Relaxed structures: MgHg2S3

The Mg and Hg atoms of MgHg2S3 were arranged in different patterns on the sites that they share. All patterns used one cell of 12 atoms with 6 of these sites, and the atoms and the lattice relaxed.

MgHg2S3 (Cc), relaxed in SCAN+rVV10 (VASP):
{"group": "Cc", "cell": {"a": 7.085, "b": 12.283, "c": 7.123, "beta": 109.63}, "sites": [["Hg", "4a", 0.4987, 0.2449, 0.0003], ["Hg", "4a", 0.4999, 0.4182, 0.5008], ["Mg", "4a", 0.4985, 0.0829, 0.4961], ["S", "4a", 0.364, 0.414, 0.1203], ["S", "4a", 0.3801, 0.2444, 0.6206], ["S", "4a", 0.3824, 0.0749, 0.134]]}

MgHg2S3 (Cm), Imm2 order, relaxed in HSE06 (VASP):
{"group": "Cm", "cell": {"a": 7.138, "b": 12.371, "c": 4.145, "beta": 125.49}, "sites": [["Hg", "4b", 0.0713, 0.1648, 0.9944], ["Mg", "2a", 0.0672, 0.5, 0.9896], ["S", "2a", 0.3396, 0, 0.2621], ["S", "4b", 0.3118, 0.3386, 0.2348]]}

MgHg2S3 (started in Cm), Imm2 order, relaxed in PBEsol (VASP):
{"group": "Imm2", "cell": {"a": 4.131, "b": 12.302, "c": 5.769}, "sites": [["Hg", "4d", 0, 0.1649, 0.0063], ["Mg", "2b", 0, 0.5, 0.0104], ["S", "2a", 0, 0, 0.7384], ["S", "4d", 0, 0.338, 0.7641]]}

MgHg2S3 (started in Cm), Imm2 order, relaxed in r2SCAN (VASP):
{"group": "Imm2", "cell": {"a": 4.146, "b": 12.373, "c": 5.814}, "sites": [["Hg", "4d", 0, 0.1649, 0.0056], ["Mg", "2b", 0, 0.5, 0.0109], ["S", "2a", 0, 0, 0.7359], ["S", "4d", 0, 0.3392, 0.7662]]}

MgHg2S3 (Cm), Imm2 order, relaxed in SCAN+rVV10 (VASP):
{"group": "Cm", "cell": {"a": 7.083, "b": 12.284, "c": 4.122, "beta": 125.51}, "sites": [["Hg", "4b", 0.0857, 0.1653, 0.006], ["Mg", "2a", 0.0917, 0.5, 0.0123], ["S", "2a", 0.317, 0.5, 0.7367], ["S", "4b", 0.3452, 0.161, 0.7645]]}

MgHg2S3 (Cm), Cm order, relaxed in SCAN+rVV10 (VASP):
{"group": "Cm", "cell": {"a": 7.113, "b": 12.315, "c": 7.08, "beta": 109.52}, "sites": [["Hg", "2a", 0.2515, 0.5, 0.9986], ["Hg", "2a", 0.2525, 0, 0.5077], ["Hg", "4b", 0.2472, 0.3312, 0.506], ["Mg", "4b", 0.2496, 0.1663, 0.9993], ["S", "2a", 0.3689, 0, 0.8878], ["S", "2a", 0.3734, 0.5, 0.3809], ["S", "4b", 0.3698, 0.1658, 0.365], ["S", "4b", 0.3846, 0.3271, 0.8872]]}
